Relaxed structures: Ta2NbWS8

In Ta2NbWS8, one Ta atom in 6 (site 2 of 2) was replaced by Sc, V or Sb. All runs used one cell of 36 atoms, in which the atoms and the lattice relaxed.

Ta2NbWS8 (P3m1), relaxed in rVV10:
{"group": "P3m1", "cell": {"a": 3.327, "c": 24.689}, "sites": [["Nb", "1a", 0, 0, 0.6248], ["S", "1a", 0, 0, 0.3126], ["S", "1a", 0, 0, 0.4378], ["S", "1a", 0, 0, 0.8106], ["S", "1a", 0, 0, 0.9392], ["S", "1c", "2/3", "1/3", 0.061], ["S", "1c", "2/3", "1/3", 0.1896], ["S", "1c", "2/3", "1/3", 0.5602], ["S", "1c", "2/3", "1/3", 0.689], ["Ta", "1a", 0, 0, 0.1251], ["Ta", "1c", "2/3", "1/3", 0.8749], ["W", "1c", "2/3", "1/3", 0.3752]]}

Sc substituting for Ta (site 2 of 2) in Ta2NbWS8 (P3m1), 1 in 6, relaxed in rVV10:
{"group": "P31m", "cell": {"a": 5.8, "c": 24.639}, "sites": [["Nb", "1a", 0, 0, 0.625], ["Nb", "2b", "1/3", "2/3", 0.625], ["S", "1a", 0, 0, 0.3129], ["S", "1a", 0, 0, 0.4377], ["S", "1a", 0, 0, 0.8106], ["S", "1a", 0, 0, 0.9389], ["S", "2b", "1/3", "2/3", 0.3129], ["S", "2b", "1/3", "2/3", 0.4378], ["S", "2b", "1/3", "2/3", 0.8106], ["S", "2b", "1/3", "2/3", 0.9387], ["S", "3c", 0, 0.6521, 0.1897], ["S", "3c", 0, 0.6523, 0.0607], ["S", "3c", 0, 0.6666, 0.689], ["S", "3c", 0, 0.6667, 0.5605], ["Sc", "1a", 0, 0, 0.1251], ["Ta", "2b", "1/3", "2/3", 0.1249], ["Ta", "3c", 0, 0.6666, 0.8747], ["W", "3c", 0, 0.6666, 0.3753]]}

V substituting for Ta (site 2 of 2) in Ta2NbWS8 (P3m1), 1 in 6, spin-polarized, relaxed in rVV10:
{"group": "P31m", "cell": {"a": 5.749, "c": 24.673}, "sites": [["Nb", "1a", 0, 0, 0.6245], ["Nb", "2b", "1/3", "2/3", 0.6245], ["S", "1a", 0, 0, 0.3119], ["S", "1a", 0, 0, 0.4373], ["S", "1a", 0, 0, 0.811], ["S", "1a", 0, 0, 0.9398], ["S", "2b", "1/3", "2/3", 0.3118], ["S", "2b", "1/3", "2/3", 0.4373], ["S", "2b", "1/3", "2/3", 0.811], ["S", "2b", "1/3", "2/3", 0.9399], ["S", "3c", 0, 0.6667, 0.5598], ["S", "3c", 0, 0.6667, 0.6889], ["S", "3c", 0, 0.6734, 0.1886], ["S", "3c", 0, 0.6738, 0.0627], ["Ta", "2b", "1/3", "2/3", 0.1255], ["Ta", "3c", 0, 0.6667, 0.8754], ["V", "1a", 0, 0, 0.1257], ["W", "3c", 0, 0.6666, 0.3745]]}

Sb substituting for Ta (site 2 of 2) in Ta2NbWS8 (P3m1), 1 in 6, relaxed in rVV10:
{"group": "P31m", "cell": {"a": 5.829, "c": 24.661}, "sites": [["Nb", "1a", 0, 0, 0.6249], ["Nb", "2b", "1/3", "2/3", 0.6249], ["S", "1a", 0, 0, 0.3138], ["S", "1a", 0, 0, 0.4383], ["S", "1a", 0, 0, 0.81], ["S", "1a", 0, 0, 0.9379], ["S", "2b", "1/3", "2/3", 0.3141], ["S", "2b", "1/3", "2/3", 0.4384], ["S", "2b", "1/3", "2/3", 0.81], ["S", "2b", "1/3", "2/3", 0.9375], ["S", "3c", 0, 0.631, 0.1918], ["S", "3c", 0, 0.6311, 0.0587], ["S", "3c", 0, 0.6667, 0.5608], ["S", "3c", 0, 0.6667, 0.6887], ["Sb", "1a", 0, 0, 0.1252], ["Ta", "2b", "1/3", "2/3", 0.1251], ["Ta", "3c", 0, 0.6668, 0.8737], ["W", "3c", 0, 0.6668, 0.3762]]}
